Orthorhombic Rb2K2Sr3CaP4 from first principles

Rb2K2Sr3CaP4 was derived from RbKCa2Sb2 (P4mm) by replacing 75% of the Ca by Sr in an ordered pattern, then replacing Sb by P.

Method
Our DFT code relaxed the cell in r2SCAN, with our DFT code's soft PAW datasets, plane waves to 500 eV, Gaussian smearing of 0.02 eV. That geometry also served for the hybrid HSE06 (VASP). A copy was also relaxed with PBEsol (our DFT code).

Computing times, on virtual CPUs of a shared AMD EPYC server
Method | k-points | One run
r2SCAN (our DFT code) | 4×4×4 | 1.9 min on 1 CPU
PBEsol (our DFT code) | 4×4×4 | 61 s on 1 CPU
r2SCAN+D3(BJ) (our DFT code) | 4×4×4 | 89 s on 1 CPU
HSE06 (VASP) | 2×2×2 | not given
DD-r2SCANH (VASP) | 2×2×2 | not given
One run is the wall time to compute the 12-atom cell from scratch, at fixed geometry with those k-points, plus any analysis of its bands, orbitals and charges, which differs between methods. One run of DD-r2SCANH (VASP) leaves out the run for its permittivity.

The formation energy's elemental references include orthorhombic P.

Structure
Orthorhombic, Fmm2 (No. 42), with a = 10.585 Å, b = 10.589 Å, c = 15.292 Å
K 8c (0, 0.2090, 0.3718)
Sr 8b (1/4, 1/4, 0.0676), 4a (0, 0, 0.0652)
Ca 4a (0, 0, 0.5695)
Rb 8d (0.2799, 0, 0.2603)
P 8d (0.2377, 0, 0.4753), 8c (0, 0.2563, 0.1619)

Properties
Band gap (eV): r2SCAN gives 1.52, HSE06 gives 1.75, PBEsol gives 1.08
Formation energy (eV/atom): r2SCAN gives −0.900, PBEsol gives −0.731
Volume per atom (Å³): r2SCAN gives 35.71, PBEsol gives 34.60
Bulk modulus (GPa): PBEsol gives 21
Harmonic-mean electron mass (m_e): r2SCAN gives 0.294, PBEsol gives 0.263
Harmonic-mean hole mass (m_e): r2SCAN gives 0.98, PBEsol gives 0.86

In r2SCAN the gap is indirect; the valence edge is mainly P p. The hybrid DD-r2SCANH in the program VASP disagrees on the band gap, giving 2.39 eV.

Stability
At 0 K, r2SCAN finds no imaginary vibration at the zone centre.